Relaxed structures: Fe2Co3Ni3

In Fe2Co3Ni3, every Ni atom was replaced by Mn, Pd or Pt. Each began in the structure of Fe2Co3Ni3, and the atoms and the lattice relaxed within its symmetry.

Fe2Co3Ni3 (P-4m2), spin-polarized, relaxed in PBEsol (GPAW):
{"group": "P-4m2", "cell": {"a": 3.516, "c": 6.899}, "sites": [["Co", "1c", 0.5, 0.5, 0.5], ["Co", "2g", 0, 0.5, 0.2514], ["Fe", "1a", 0, 0, 0], ["Fe", "1d", 0, 0, 0.5], ["Ni", "1b", 0.5, 0.5, 0], ["Ni", "2g", 0, 0.5, 0.7515]]}

Fe2Co3Pt3 (P-4m2), spin-polarized, relaxed in PBEsol (GPAW):
{"group": "P-4m2", "cell": {"a": 3.7, "c": 7.389}, "sites": [["Co", "1c", 0.5, 0.5, 0.5], ["Co", "2g", 0, 0.5, 0.26], ["Fe", "1a", 0, 0, 0], ["Fe", "1d", 0, 0, 0.5], ["Pt", "1b", 0.5, 0.5, 0], ["Pt", "2g", 0, 0.5, 0.7394]]}

Fe2Co3Pt3 (P-4m2), held on the lattice of Fe2Co3Ni3, spin-polarized, relaxed in PBEsol (GPAW):
{"group": "P-4m2", "cell": {"a": 3.516, "c": 6.899}, "sites": [["Co", "1c", 0.5, 0.5, 0.5], ["Co", "2g", 0, 0.5, 0.2604], ["Fe", "1a", 0, 0, 0], ["Fe", "1d", 0, 0, 0.5], ["Pt", "1b", 0.5, 0.5, 0], ["Pt", "2g", 0, 0.5, 0.738]]}
